Relaxed structures: NbW2Mo2

Films of NbW2Mo2 with (010) faces were cut to different thicknesses. Each has the bulk's composition, and bare surfaces. Indices refer to the conventional cell of the ordered crystal (Fmm2). The in-plane lattice was held at the bulk's, and all atoms relaxed.

The (010) surface of NbW2Mo2 (Fmm2), 4.5 Å film, relaxed in PBEsol (Quantum ESPRESSO):
10
Lattice="11.3048 -0.0001 0 -0.4415 3.1283 0 0 0 15.2382" pbc="T T F"
Nb 2.205 0.311 6.417
Mo -0.15 1.574 6.615
W 4.147 2.18 6.612
W 8.685 2.821 6.645
Mo 6.619 0.934 6.658
Mo 0.071 0.01 8.623
W 4.367 0.616 8.626
W 8.906 1.257 8.593
Mo 6.399 2.498 8.581
Nb 1.984 1.875 8.821

The (010) surface of NbW2Mo2 (Fmm2), 6.7 Å film, relaxed in PBEsol (Quantum ESPRESSO):
15
Lattice="11.3048 -0.0001 0 -0.4415 3.1283 0 0 0 17.4763" pbc="T T F"
Nb 2.214 0.312 6.414
Mo 6.667 0.941 6.601
Mo 11.034 1.557 6.585
W 4.265 2.197 6.586
W 8.637 2.814 6.599
Mo 11.303 0 8.738
W 4.435 0.626 8.738
W 8.874 1.252 8.738
Nb 1.984 1.875 8.738
Mo 6.426 2.502 8.738
Mo 6.667 0.941 10.875
Mo 11.034 1.557 10.892
W 4.265 2.197 10.89
W 8.637 2.814 10.877
Nb 2.214 0.312 11.062

The (010) surface of NbW2Mo2 (Fmm2), 9.0 Å film, relaxed in PBEsol (Quantum ESPRESSO):
20
Lattice="11.3048 -0.0001 0 -0.4415 3.1283 0 0 0 19.7145" pbc="T T F"
Nb 2.219 0.313 6.451
Mo 6.669 0.941 6.595
Mo 11.024 1.556 6.601
W 4.273 2.198 6.596
W 8.63 2.813 6.595
W 4.467 0.63 8.735
W 8.86 1.25 8.749
Nb 1.987 1.876 8.716
Mo 6.441 2.504 8.739
Mo 10.831 3.124 8.725
Nb 2.208 0.312 10.999
Mo 6.662 0.94 10.975
Mo 11.052 1.56 10.989
W 4.247 2.195 10.979
W 8.639 2.814 10.966
W 4.493 0.634 13.118
W 8.85 1.249 13.119
Mo 6.448 2.505 13.119
Mo 10.803 3.12 13.114
Nb 1.998 1.877 13.263
